Relaxed structures: ZnSe

The amount of Fe in strained ZnSe was varied, by putting it in place of one Zn atom in cells of 36, 16 and 8 atoms. In each cell the atoms and the lattice normal to the strained plane relaxed.

Fe substituting for Zn in ZnSe (P63mc), under +2% of biaxial strain in the (0001) plane, 5.56% Fe, spin-polarized, relaxed in PBE (VASP):
{"group": "R3m", "cell": {"a": 12.393, "c": 19.712}, "sites": [["Fe", "3a", 0, 0, 0.4462], ["Se", "3a", 0, 0, 0.3208], ["Se", "3a", 0, 0, 0.6518], ["Se", "3a", 0, 0, 0.9854], ["Se", "9b", 0.1101, 0.2202, 0.4848], ["Se", "9b", 0.111, 0.2221, 0.8187], ["Se", "9b", 0.1111, 0.2222, 0.1522], ["Se", "18c", 0, 0.3334, 0.9853], ["Zn", "3a", 0, 0, 0.1118], ["Zn", "3a", 0, 0, 0.7782], ["Zn", "9b", 0.1108, 0.2216, 0.2786], ["Zn", "9b", 0.1109, 0.5555, 0.2781], ["Zn", "9b", 0.1111, 0.5555, 0.6119], ["Zn", "18c", 0.0002, 0.3334, 0.4452]]}

Fe substituting for Zn in ZnSe (P63mc), under +2% of biaxial strain in the (0001) plane, 12.5% Fe, spin-polarized, relaxed in PBE (VASP):
16
Lattice="-4.1311 0.0038 6.5642 4.1311 0.0038 6.5642 4.1311 7.1553 0.0041" pbc="T T T"
Se 0 2.385 2.481
Se 2.064 5.964 2.483
Zn 2.072 1.195 3.271
Zn 4.131 4.769 3.271
Se -2.05 1.207 5.767
Se 2.05 1.207 5.767
Se 0 4.753 5.775
Se 4.131 4.773 5.76
Fe 0 2.386 6.534
Zn 4.131 2.389 6.554
Zn 2.063 5.969 6.552
Zn 6.199 5.969 6.552
Se 0 2.392 9.006
Se 2.067 5.968 9.048
Zn 2.059 1.199 9.835
Zn 4.131 4.774 9.841

Fe substituting for Zn in ZnSe (P63mc), under +2% of biaxial strain in the (0001) plane, 25% Fe, spin-polarized, relaxed in PBE (VASP):
8
Lattice="4.1311 0 0 -2.0656 3.5776 0 0 0 13.1143" pbc="T T T"
Se 0 2.385 2.487
Zn 2.066 1.193 3.28
Se 2.066 1.193 5.772
Fe 0 2.385 6.535
Se 0 2.385 8.986
Zn 2.066 1.193 9.816
Se 2.066 1.193 12.311
Zn 0 2.385 13.106
